Relaxed structures: CaSc4Pd5

Films of CaSc4Pd5 with (110) faces were cut to different thicknesses. Each has the bulk's composition, and bare surfaces. Indices refer to the conventional cell of the ordered crystal (P4/mmm). The in-plane lattice was held at the bulk's, and all atoms relaxed.

CaSc4Pd5 (P4/mmm), relaxed in PBEsol:
{"group": "P4/mmm", "cell": {"a": 3.309, "c": 16.604}, "sites": [["Ca", "1a", 0, 0, 0], ["Pd", "1d", 0.5, 0.5, 0.5], ["Pd", "2h", 0.5, 0.5, 0.1248], ["Pd", "2h", 0.5, 0.5, 0.3111], ["Sc", "2g", 0, 0, 0.2102], ["Sc", "2g", 0, 0, 0.404]]}

CaSc4Pd5 (P4/mmm), relaxed in r2SCAN+D3(BJ)-ATM:
{"group": "P4/mmm", "cell": {"a": 3.323, "c": 16.687}, "sites": [["Ca", "1a", 0, 0, 0], ["Pd", "1d", 0.5, 0.5, 0.5], ["Pd", "2h", 0.5, 0.5, 0.1242], ["Pd", "2h", 0.5, 0.5, 0.3109], ["Sc", "2g", 0, 0, 0.21], ["Sc", "2g", 0, 0, 0.4039]]}

The (110) surface of CaSc4Pd5 (P4/mmm), 4.7 Å film, relaxed in r2SCAN:
20
Lattice="16.7534 0 0 0 4.7192 0 0 0 15.34" pbc="T T F"
Ca 0 2.36 6.304
Sc 3.521 2.36 6.479
Sc 6.758 2.36 6.49
Sc 9.995 2.36 6.49
Sc 13.233 2.36 6.479
Pd 5.152 0 6.747
Pd 8.377 0 6.746
Pd 11.602 0 6.747
Pd 2.026 0 6.77
Pd 14.727 0 6.77
Pd 2.026 2.36 8.57
Pd 5.152 2.36 8.593
Pd 8.377 2.36 8.594
Pd 11.602 2.36 8.593
Pd 14.727 2.36 8.57
Sc 6.758 0 8.85
Sc 9.995 0 8.85
Sc 3.521 0 8.861
Sc 13.233 0 8.861
Ca 0 0 9.036

The (110) surface of CaSc4Pd5 (P4/mmm), 4.7 Å film, relaxed in PBEsol:
20
Lattice="16.6038 0 0 0 4.6801 0 0 0 15.34" pbc="T T F"
Ca 0 2.34 6.318
Sc 3.49 2.34 6.474
Sc 6.698 2.34 6.486
Sc 9.905 2.34 6.486
Sc 13.114 2.34 6.474
Pd 2.013 0 6.783
Pd 5.108 0 6.76
Pd 8.302 0 6.758
Pd 11.495 0 6.76
Pd 14.59 0 6.783
Pd 2.013 2.34 8.557
Pd 5.108 2.34 8.58
Pd 8.302 2.34 8.582
Pd 11.495 2.34 8.58
Pd 14.59 2.34 8.557
Sc 3.49 0 8.866
Sc 6.698 0 8.854
Sc 9.905 0 8.854
Sc 13.114 0 8.866
Ca 0 0 9.022

The (110) surface of CaSc4Pd5 (P4/mmm), 4.7 Å film, relaxed in r2SCAN+D3(BJ)-ATM:
20
Lattice="16.686 0 0 0 4.6999 0 0 0 15.34" pbc="T T F"
Ca 0 2.35 6.298
Sc 3.504 2.35 6.474
Sc 6.729 2.35 6.484
Sc 9.957 2.35 6.484
Sc 13.182 2.35 6.474
Pd 5.13 0 6.746
Pd 8.343 0 6.745
Pd 11.556 0 6.746
Pd 2.009 0 6.77
Pd 14.677 0 6.77
Pd 2.009 2.35 8.57
Pd 5.13 2.35 8.594
Pd 8.343 2.35 8.595
Pd 11.556 2.35 8.594
Pd 14.677 2.35 8.57
Sc 3.504 0 8.866
Sc 6.729 0 8.856
Sc 9.957 0 8.856
Sc 13.182 0 8.866
Ca 0 0 9.042

The (110) surface of CaSc4Pd5 (P4/mmm), 7.0 Å film, relaxed in r2SCAN:
30
Lattice="16.7534 0 0 0 4.7192 0 0 0 17.6801" pbc="T T F"
Ca 0 2.36 6.195
Sc 6.76 2.36 6.495
Sc 9.993 2.36 6.495
Sc 3.531 2.36 6.554
Sc 13.223 2.36 6.554
Pd 2.066 0 6.659
Pd 5.162 0 6.699
Pd 8.377 0 6.697
Pd 11.591 0 6.699
Pd 14.688 0 6.659
Ca 0 0 8.84
Sc 3.509 0 8.84
Sc 6.761 0 8.84
Sc 9.992 0 8.84
Sc 13.245 0 8.84
Pd 2.032 2.36 8.84
Pd 5.209 2.36 8.84
Pd 8.377 2.36 8.84
Pd 11.544 2.36 8.84
Pd 14.722 2.36 8.84
Pd 2.066 0 11.021
Pd 5.162 0 10.981
Pd 8.377 0 10.983
Pd 11.591 0 10.981
Pd 14.688 0 11.021
Sc 3.531 2.36 11.126
Sc 13.223 2.36 11.126
Sc 6.76 2.36 11.185
Sc 9.993 2.36 11.185
Ca 0 2.36 11.485

The (110) surface of CaSc4Pd5 (P4/mmm), 7.0 Å film, relaxed in PBEsol:
30
Lattice="16.6038 0 0 0 4.6801 0 0 0 17.6801" pbc="T T F"
Ca 0 2.34 6.23
Sc 6.7 2.34 6.51
Sc 9.904 2.34 6.51
Sc 3.497 2.34 6.565
Sc 13.107 2.34 6.565
Pd 2.045 0 6.681
Pd 5.119 0 6.71
Pd 8.302 0 6.709
Pd 11.485 0 6.71
Pd 14.559 0 6.681
Ca 0 0 8.84
Sc 3.481 0 8.84
Sc 6.702 0 8.84
Sc 9.902 0 8.84
Sc 13.123 0 8.84
Pd 2.015 2.34 8.84
Pd 5.164 2.34 8.84
Pd 8.302 2.34 8.84
Pd 11.44 2.34 8.84
Pd 14.589 2.34 8.84
Pd 2.045 0 10.999
Pd 5.119 0 10.97
Pd 8.302 0 10.971
Pd 11.485 0 10.97
Pd 14.559 0 10.999
Sc 3.497 2.34 11.115
Sc 13.107 2.34 11.115
Sc 6.7 2.34 11.17
Sc 9.904 2.34 11.17
Ca 0 2.34 11.45

The (110) surface of CaSc4Pd5 (P4/mmm), 7.0 Å film, relaxed in r2SCAN+D3(BJ)-ATM:
30
Lattice="16.686 0 0 0 4.6999 0 0 0 17.6801" pbc="T T F"
Ca 0 2.35 6.197
Sc 6.732 2.35 6.493
Sc 9.954 2.35 6.493
Sc 3.512 2.35 6.553
Sc 13.174 2.35 6.553
Pd 2.043 0 6.664
Pd 5.138 0 6.703
Pd 8.343 0 6.699
Pd 11.548 0 6.703
Pd 14.643 0 6.664
Ca 0 0 8.84
Sc 3.49 0 8.84
Sc 6.733 0 8.84
Sc 9.953 0 8.84
Sc 13.196 0 8.84
Pd 2.01 2.35 8.84
Pd 5.184 2.35 8.84
Pd 8.343 2.35 8.84
Pd 11.502 2.35 8.84
Pd 14.676 2.35 8.84
Pd 2.043 0 11.016
Pd 5.138 0 10.977
Pd 8.343 0 10.981
Pd 11.548 0 10.977
Pd 14.643 0 11.016
Sc 3.512 2.35 11.127
Sc 13.174 2.35 11.127
Sc 6.732 2.35 11.187
Sc 9.954 2.35 11.187
Ca 0 2.35 11.483

The (110) surface of CaSc4Pd5 (P4/mmm), 9.4 Å film, relaxed in r2SCAN:
40
Lattice="16.7534 0 0 0 4.7192 0 0 0 20.0201" pbc="T T F"
Ca 0 2.36 6.145
Sc 3.516 2.36 6.521
Sc 6.755 2.36 6.493
Sc 9.999 2.36 6.493
Sc 13.237 2.36 6.521
Pd 2.08 0 6.673
Pd 8.377 0 6.742
Pd 14.674 0 6.673
Pd 5.157 0 6.751
Pd 11.596 0 6.751
Pd 2.009 2.36 8.739
Pd 14.745 2.36 8.739
Ca 0 0 8.774
Pd 5.18 2.36 8.795
Pd 8.377 2.36 8.779
Pd 11.573 2.36 8.795
Sc 3.47 0 8.888
Sc 6.75 0 8.866
Sc 10.003 0 8.866
Sc 13.283 0 8.888
Sc 3.47 2.36 11.132
Sc 13.283 2.36 11.132
Pd 5.18 0 11.225
Pd 8.377 0 11.241
Pd 11.573 0 11.225
Ca 0 2.36 11.246
Sc 6.75 2.36 11.154
Sc 10.003 2.36 11.154
Pd 2.009 0 11.281
Pd 14.745 0 11.281
Pd 2.08 2.36 13.347
Pd 5.157 2.36 13.269
Pd 8.377 2.36 13.279
Pd 11.596 2.36 13.269
Pd 14.674 2.36 13.347
Sc 3.516 0 13.499
Sc 6.755 0 13.527
Sc 9.999 0 13.527
Sc 13.237 0 13.499
Ca 0 0 13.875

The (110) surface of CaSc4Pd5 (P4/mmm), 9.4 Å film, relaxed in PBEsol:
40
Lattice="16.6038 0 0 0 4.6801 0 0 0 20.0201" pbc="T T F"
Ca 0 2.34 6.195
Sc 3.485 2.34 6.538
Sc 6.694 2.34 6.51
Sc 9.909 2.34 6.51
Sc 13.119 2.34 6.538
Pd 2.061 0 6.708
Pd 14.543 0 6.708
Pd 5.114 0 6.774
Pd 8.302 0 6.765
Pd 11.489 0 6.774
Pd 1.994 2.34 8.743
Pd 14.61 2.34 8.743
Ca 0 0 8.796
Pd 5.135 2.34 8.793
Pd 8.302 2.34 8.777
Pd 11.469 2.34 8.793
Sc 3.443 0 8.903
Sc 6.692 0 8.881
Sc 9.912 0 8.881
Sc 13.161 0 8.903
Sc 3.443 2.34 11.117
Sc 6.692 2.34 11.139
Sc 9.912 2.34 11.139
Sc 13.161 2.34 11.117
Pd 5.135 0 11.227
Pd 8.302 0 11.243
Pd 11.469 0 11.227
Ca 0 2.34 11.224
Pd 1.994 0 11.277
Pd 14.61 0 11.277
Pd 5.114 2.34 13.246
Pd 11.489 2.34 13.246
Pd 2.061 2.34 13.312
Pd 8.302 2.34 13.255
Pd 14.543 2.34 13.312
Sc 3.485 0 13.482
Sc 6.694 0 13.51
Sc 9.909 0 13.51
Sc 13.119 0 13.482
Ca 0 0 13.825

The (110) surface of CaSc4Pd5 (P4/mmm), 9.4 Å film, relaxed in r2SCAN+D3(BJ)-ATM:
40
Lattice="16.686 0 0 0 4.6999 0 0 0 20.0201" pbc="T T F"
Ca 0 2.35 6.153
Sc 3.498 2.35 6.526
Sc 6.727 2.35 6.495
Sc 9.959 2.35 6.495
Sc 13.188 2.35 6.526
Pd 2.058 0 6.682
Pd 8.343 0 6.746
Pd 14.628 0 6.682
Pd 5.133 0 6.758
Pd 11.553 0 6.758
Pd 1.988 2.35 8.747
Pd 14.698 2.35 8.747
Ca 0 0 8.785
Pd 5.155 2.35 8.802
Pd 8.343 2.35 8.788
Pd 11.531 2.35 8.802
Sc 3.453 0 8.893
Sc 6.723 0 8.871
Sc 9.963 0 8.871
Sc 13.233 0 8.893
Sc 3.453 2.35 11.127
Sc 6.723 2.35 11.149
Sc 9.963 2.35 11.149
Sc 13.233 2.35 11.127
Pd 5.155 0 11.218
Pd 8.343 0 11.233
Pd 11.531 0 11.218
Ca 0 2.35 11.235
Pd 1.988 0 11.273
Pd 14.698 0 11.273
Pd 2.058 2.35 13.338
Pd 5.133 2.35 13.262
Pd 8.343 2.35 13.274
Pd 11.553 2.35 13.262
Pd 14.628 2.35 13.338
Sc 3.498 0 13.494
Sc 6.727 0 13.525
Sc 9.959 0 13.525
Sc 13.188 0 13.494
Ca 0 0 13.867
